Crystal record: TaPdPtNi (P4/mmm)

TaPdPtNi was modelled from TaPt2Ni (I4/mmm) by making a 2 + 2 superlattice of Pt and Pd (001) planes.

We optimised the atoms and lattice with plane-wave r2SCAN in VASP, keeping the symmetry. For comparison we relaxed it with the machine-learned potential SevenNet-0.

Computing times, on virtual CPUs of a shared Intel Xeon server
Method | k-points | One run
r2SCAN (VASP) | 8×8×2 | 4.3 min on 16 CPUs
SevenNet-0 | n/a | under 1 s on 1 CPU
One run is the wall time to compute the 16-atom cell from scratch, at fixed geometry with those k-points, plus any analysis of its bands, orbitals and charges, which differs between methods.

The properties listed below are for a state with no moment on Ni. Optical values are for the mean permittivity over polarisations, from direct transitions, broadened by 0.1 eV or more, and lack excitons, local fields and phonons. They have a k-mesh of their own (12×12×4), which can leave them a few per cent off. Free electrons have Gaussian fillings of 0.2 eV here, and an assumed damping of 0.1 eV. In tests on known metals, the reflectance of orange or red light was typically 5 points off, but up to 30 in coloured ones such as copper and gold. In tests on known crystals, the index and extinction at 193 nm were typically 0.1 off, and at times 0.6. The density of states is a broadened average over interpolated bands, and can be 20% or more from the value at the Fermi level itself.

The crystal is tetragonal (P4/mmm). Its primitive cell in extended XYZ format, in Å:
16
Lattice="3.8339 0 0 0 3.8339 0 0 0 15.6664" pbc="T T T"
Ni 1.917 1.917 15.659
Ni 1.917 1.917 7.841
Ni 0 0 3.917
Ni 0 0 11.75
Ta 0 0 0.005
Ta 0 0 7.828
Ta 1.917 1.917 3.917
Ta 1.917 1.917 11.75
Pd 0 1.917 1.967
Pd 1.917 0 5.866
Pd 1.917 0 1.967
Pd 0 1.917 5.866
Pt 0 1.917 9.783
Pt 1.917 0 13.716
Pt 1.917 0 9.783
Pt 0 1.917 13.716

Property | r2SCAN | SevenNet-0
Formation energy (eV/atom) | −0.542 | −0.534
Volume per atom (Å³) | 14.39 | 14.73
Reflectance at 589 nm (%) | 55.2 | n/a
Refractive index at 589 nm | 4.98 | n/a
Extinction coefficient at 193 nm | 2.29 | n/a
Bulk modulus (GPa) | n/a | 210
Density of states within 0.4 eV of E_F (states/eV per atom) | 0.44 | n/a

It has no band gap in r2SCAN.

At 0 K, SevenNet-0 finds no imaginary vibration in a supercell of 64 atoms.